Computed properties of ScIn3B3 (R3m)

ScIn3B3 was derived from GdGa3B3 (R3m; itself made from LaB6 by substitution) by replacing Gd by Sc, then replacing Ga by In.

Quantum ESPRESSO relaxed the cell in PBEsol, with GBRV 1.5 ultrasoft PBEsol pseudopotentials, cutoffs of 50 Ry for the orbitals and 400 Ry for the density, and Gaussian smearing of 0.1 eV. A copy was also relaxed with the machine-learned potential PET-OMat-S.

Computing times, on virtual CPUs of a shared server
Method | k-points | One run
PBEsol (Quantum ESPRESSO) | 7×7×7 | 94 s on 4 CPUs
PET-OMat-S | n/a | under 1 s on 1 CPU
One run is the wall time to compute the 7-atom cell from scratch, at fixed geometry with those k-points, plus any analysis of its bands, orbitals and charges, which differs between methods.

The density of states is a broadened average over interpolated bands, and can be 20% or more from the value at the Fermi level itself.

Formation energy (eV/atom): PBEsol gives 0.477, PET-OMat-S gives 0.452
Volume per atom (Å³): PBEsol gives 20.30, PET-OMat-S gives 21.17
Bulk modulus (GPa): PET-OMat-S gives 58
Density of states at E_F (states/eV per atom): PBEsol gives 0.40

It has no band gap in PBEsol, and the states at the Fermi level are mainly Sc d and In p.

At 0 K, PET-OMat-S finds no imaginary vibration in a supercell of 56 atoms. In PBEsol it is unstable against its elements.

data_ScIn3B3
_symmetry_space_group_name_H-M 'R3m'
_symmetry_Int_Tables_number 160
_cell_length_a 8.629
_cell_length_b 8.629
_cell_length_c 6.611
_cell_angle_alpha 90
_cell_angle_beta 90
_cell_angle_gamma 120
loop_
_atom_site_label
_atom_site_fract_x
_atom_site_fract_y
_atom_site_fract_z
B1 0.1309 0.0654 0.6468
In1 0.0925 0.5462 0.0295
Sc1 0 0 0.9711